Relaxed structures: TaSbO5

Hydrostatic pressure was applied to TaSbO5. The atoms and the lattice relaxed at each pressure.

TaSbO5 (I4mm), at 2.5 GPa, relaxed in PBEsol (GPAW):
{"group": "I4mm", "cell": {"a": 5.27, "c": 9.095}, "sites": [["O", "2a", 0, 0, 0.9999], ["O", "8c", 0.2498, 0.2498, 0.7485], ["Sb", "2a", 0, 0, 0.2089], ["Ta", "2a", 0, 0, 0.7973]]}

TaSbO5 (I4mm), at 2.5 GPa, relaxed in PBE (CP2K):
{"group": "I4mm", "cell": {"a": 5.34, "c": 9.157}, "sites": [["O", "2a", 0, 0, 0.9971], ["O", "8c", 0.2463, 0.2463, 0.749], ["Sb", "2a", 0, 0, 0.2104], ["Ta", "2a", 0, 0, 0.7966]]}

TaSbO5 (I4mm), at 5 GPa, relaxed in PBEsol (GPAW):
{"group": "I4mm", "cell": {"a": 5.26, "c": 8.954}, "sites": [["O", "2a", 0, 0, 0.0001], ["O", "8c", 0.2499, 0.2499, 0.7483], ["Sb", "2a", 0, 0, 0.211], ["Ta", "2a", 0, 0, 0.7958]]}

TaSbO5 (I4mm), at 5 GPa, relaxed in PBE (CP2K):
{"group": "I4mm", "cell": {"a": 5.327, "c": 9.001}, "sites": [["O", "2a", 0, 0, 0.9974], ["O", "8c", 0.2465, 0.2465, 0.7487], ["Sb", "2a", 0, 0, 0.2128], ["Ta", "2a", 0, 0, 0.795]]}

TaSbO5 (I4mm), at 7.5 GPa, relaxed in PBEsol (GPAW):
{"group": "I4mm", "cell": {"a": 5.253, "c": 8.805}, "sites": [["O", "2a", 0, 0, 0.0003], ["O", "8c", 0.2499, 0.2499, 0.2481], ["Sb", "2a", 0, 0, 0.2134], ["Ta", "2a", 0, 0, 0.794]]}
